Relaxed structures: RuCoNi2Si8

In RuCoNi2Si8 at 6 GPa, every Ru atom was replaced by Ir or Pt. Each began in the structure of RuCoNi2Si8, and the atoms and the lattice relaxed at 6 GPa within its symmetry.

RuCoNi2Si8 (R3m), at 6 GPa, relaxed in PW91 (VASP):
{"group": "R3m", "cell": {"a": 3.8, "c": 38.108}, "sites": [["Co", "3a", 0, 0, 0.7534], ["Ni", "3a", 0, 0, 0.2465], ["Ni", "3a", 0, 0, 0.5003], ["Ru", "3a", 0, 0, 0.9994], ["Si", "3a", 0, 0, 0.0651], ["Si", "3a", 0, 0, 0.1859], ["Si", "3a", 0, 0, 0.3087], ["Si", "3a", 0, 0, 0.4377], ["Si", "3a", 0, 0, 0.5612], ["Si", "3a", 0, 0, 0.6938], ["Si", "3a", 0, 0, 0.8122], ["Si", "3a", 0, 0, 0.9357]]}

RuCoNi2Si8 (R3m), at 6 GPa, relaxed in LAK (VASP):
{"group": "R3m", "cell": {"a": 3.781, "c": 38.051}, "sites": [["Co", "3a", 0, 0, 0.7535], ["Ni", "3a", 0, 0, 0.2465], ["Ni", "3a", 0, 0, 0.5003], ["Ru", "3a", 0, 0, 0.9992], ["Si", "3a", 0, 0, 0.065], ["Si", "3a", 0, 0, 0.186], ["Si", "3a", 0, 0, 0.3083], ["Si", "3a", 0, 0, 0.438], ["Si", "3a", 0, 0, 0.5611], ["Si", "3a", 0, 0, 0.6942], ["Si", "3a", 0, 0, 0.8122], ["Si", "3a", 0, 0, 0.9357]]}

RuCoNi2Si8 (R3m), at 6 GPa, relaxed in PBE (CP2K):
{"group": "R3m", "cell": {"a": 3.792, "c": 38.049}, "sites": [["Co", "3a", 0, 0, 0.7535], ["Ni", "3a", 0, 0, 0.2465], ["Ni", "3a", 0, 0, 0.5003], ["Ru", "3a", 0, 0, 0.9994], ["Si", "3a", 0, 0, 0.0652], ["Si", "3a", 0, 0, 0.186], ["Si", "3a", 0, 0, 0.3086], ["Si", "3a", 0, 0, 0.4378], ["Si", "3a", 0, 0, 0.5611], ["Si", "3a", 0, 0, 0.6938], ["Si", "3a", 0, 0, 0.8123], ["Si", "3a", 0, 0, 0.9356]]}

IrCoNi2Si8 (R3m), at 6 GPa, relaxed in PBEsol (Quantum ESPRESSO):
{"group": "R3m", "cell": {"a": 3.787, "c": 37.619}, "sites": [["Co", "3a", 0, 0, 0.2469], ["Ir", "3a", 0, 0, 0.0004], ["Ni", "3a", 0, 0, 0.4998], ["Ni", "3a", 0, 0, 0.7531], ["Si", "3a", 0, 0, 0.0649], ["Si", "3a", 0, 0, 0.1878], ["Si", "3a", 0, 0, 0.3064], ["Si", "3a", 0, 0, 0.439], ["Si", "3a", 0, 0, 0.5623], ["Si", "3a", 0, 0, 0.6914], ["Si", "3a", 0, 0, 0.8141], ["Si", "3a", 0, 0, 0.934]]}

IrCoNi2Si8 (R3m), at 6 GPa, relaxed in PBE (CP2K):
{"group": "R3m", "cell": {"a": 3.816, "c": 37.874}, "sites": [["Co", "3a", 0, 0, 0.753], ["Ir", "3a", 0, 0, 0.9995], ["Ni", "3a", 0, 0, 0.247], ["Ni", "3a", 0, 0, 0.5002], ["Si", "3a", 0, 0, 0.0658], ["Si", "3a", 0, 0, 0.1859], ["Si", "3a", 0, 0, 0.3088], ["Si", "3a", 0, 0, 0.4377], ["Si", "3a", 0, 0, 0.5611], ["Si", "3a", 0, 0, 0.6933], ["Si", "3a", 0, 0, 0.8122], ["Si", "3a", 0, 0, 0.9352]]}

PtCoNi2Si8 (R3m), at 6 GPa, relaxed in PBEsol (Quantum ESPRESSO):
{"group": "R3m", "cell": {"a": 3.805, "c": 37.67}, "sites": [["Co", "3a", 0, 0, 0.7528], ["Ni", "3a", 0, 0, 0.2473], ["Ni", "3a", 0, 0, 0.5001], ["Pt", "3a", 0, 0, 0.9998], ["Si", "3a", 0, 0, 0.0676], ["Si", "3a", 0, 0, 0.1858], ["Si", "3a", 0, 0, 0.3081], ["Si", "3a", 0, 0, 0.4381], ["Si", "3a", 0, 0, 0.5606], ["Si", "3a", 0, 0, 0.6938], ["Si", "3a", 0, 0, 0.8123], ["Si", "3a", 0, 0, 0.9338]]}

PtCoNi2Si8 (R3m), at 6 GPa, relaxed in PW91 (VASP):
{"group": "R3m", "cell": {"a": 3.846, "c": 38.059}, "sites": [["Co", "3a", 0, 0, 0.2472], ["Ni", "3a", 0, 0, 0.5], ["Ni", "3a", 0, 0, 0.7527], ["Pt", "3a", 0, 0, 0.0002], ["Si", "3a", 0, 0, 0.0663], ["Si", "3a", 0, 0, 0.1876], ["Si", "3a", 0, 0, 0.3061], ["Si", "3a", 0, 0, 0.4394], ["Si", "3a", 0, 0, 0.5619], ["Si", "3a", 0, 0, 0.692], ["Si", "3a", 0, 0, 0.8143], ["Si", "3a", 0, 0, 0.9323]]}

PtCoNi2Si8 (R3m), at 6 GPa, relaxed in LAK (VASP):
{"group": "R3m", "cell": {"a": 3.823, "c": 37.845}, "sites": [["Co", "3a", 0, 0, 0.7526], ["Ni", "3a", 0, 0, 0.2475], ["Ni", "3a", 0, 0, 0.5001], ["Pt", "3a", 0, 0, 0.9997], ["Si", "3a", 0, 0, 0.0673], ["Si", "3a", 0, 0, 0.1858], ["Si", "3a", 0, 0, 0.3084], ["Si", "3a", 0, 0, 0.438], ["Si", "3a", 0, 0, 0.5607], ["Si", "3a", 0, 0, 0.6936], ["Si", "3a", 0, 0, 0.8122], ["Si", "3a", 0, 0, 0.9341]]}

PtCoNi2Si8 (R3m), at 6 GPa, relaxed in PBE (CP2K):
{"group": "R3m", "cell": {"a": 3.837, "c": 37.974}, "sites": [["Co", "3a", 0, 0, 0.7528], ["Ni", "3a", 0, 0, 0.2472], ["Ni", "3a", 0, 0, 0.5], ["Pt", "3a", 0, 0, 0.9998], ["Si", "3a", 0, 0, 0.0677], ["Si", "3a", 0, 0, 0.1857], ["Si", "3a", 0, 0, 0.308], ["Si", "3a", 0, 0, 0.4381], ["Si", "3a", 0, 0, 0.5606], ["Si", "3a", 0, 0, 0.6938], ["Si", "3a", 0, 0, 0.8124], ["Si", "3a", 0, 0, 0.9337]]}
